Computed properties of Sn4SbAs2 (P1)

Sn4SbAs2 was built from Sn4SbAs2 (I-42m) by rearranging the As and Sb atoms into a pattern of space group P1.

Structure relaxed by PBEsol in our DFT code. Also run on that structure: the hybrid HSE06 (our DFT code) and the hybrid HSE12s (our DFT code). Relaxed separately: the machine-learned potential PET-OMat-S.

Computing times, on virtual CPUs of a shared AMD EPYC server
Method | k-points | One run
PBEsol (our DFT code) | 6×6×5 | 3.3 min on 2 CPUs
r2SCAN (VASP) | 6×6×5 | not given
HSE06 (our DFT code) | 6×6×5 | 2.2 min on 16 CPUs
HSE12s (our DFT code) | 6×6×5 | 2.9 min on 16 CPUs
PET-OMat-S | n/a | under 1 s on 1 CPU
One run is the wall time to compute the 14-atom cell from scratch, at fixed geometry with those k-points, plus any analysis of its bands, orbitals and charges, which differs between methods.

HSE06 tends to make a metal's bands too wide and its moments too large, so a GGA is often nearer to measurement. HSE12s tends to make a metal's bands too wide and its moments too large, so a GGA is often nearer to measurement. HSE12s is a refit of the screened hybrid HSE06, with more exact exchange of half the range. The density of states is a broadened average over interpolated bands, and can be 20% or more from the value at the Fermi level itself.

Property | Method and value
Formation energy (eV/atom) | PBEsol gives 0.017, PET-OMat-S gives 0.004
Volume per atom (Å³) | PBEsol gives 29.43, PET-OMat-S gives 31.78
Bulk modulus (GPa) | PET-OMat-S gives 33
Density of states within 0.4 eV of E_F (states/eV per atom) | PBEsol gives 0.37, HSE06 gives 0.30, HSE12s gives 0.31

It has no band gap in PBEsol. It has none in HSE06 or HSE12s either.

At 0 K, PET-OMat-S finds no imaginary vibration at the zone centre. In PBEsol another ordering, of space group Fmm2, lies 10 meV/atom lower.

The crystal is triclinic (P1). Its primitive cell in POSCAR format:
Sn4SbAs2
1.0
-2.9215 2.9229 -6.1056
2.9019 -2.891 -6.0806
-5.8161 -5.8058 0.0063
As Sb Sn
4 2 8
Direct
0.5042 0.9952 0.7571
0.9959 0.5036 0.2444
0.9959 0.5042 0.7547
0.0003 0.0034 0.9968
0.5065 0.994 0.2468
0.5021 0.496 0.5019
0.3968 0.7918 0.9871
0.9285 0.3067 0.4997
0.8925 0.8953 0.7021
0.3787 0.4072 0.1832
0.8024 0.4045 0.9988
0.2946 0.9231 0.5152
0.3829 0.3851 0.8118
0.9189 0.89 0.3004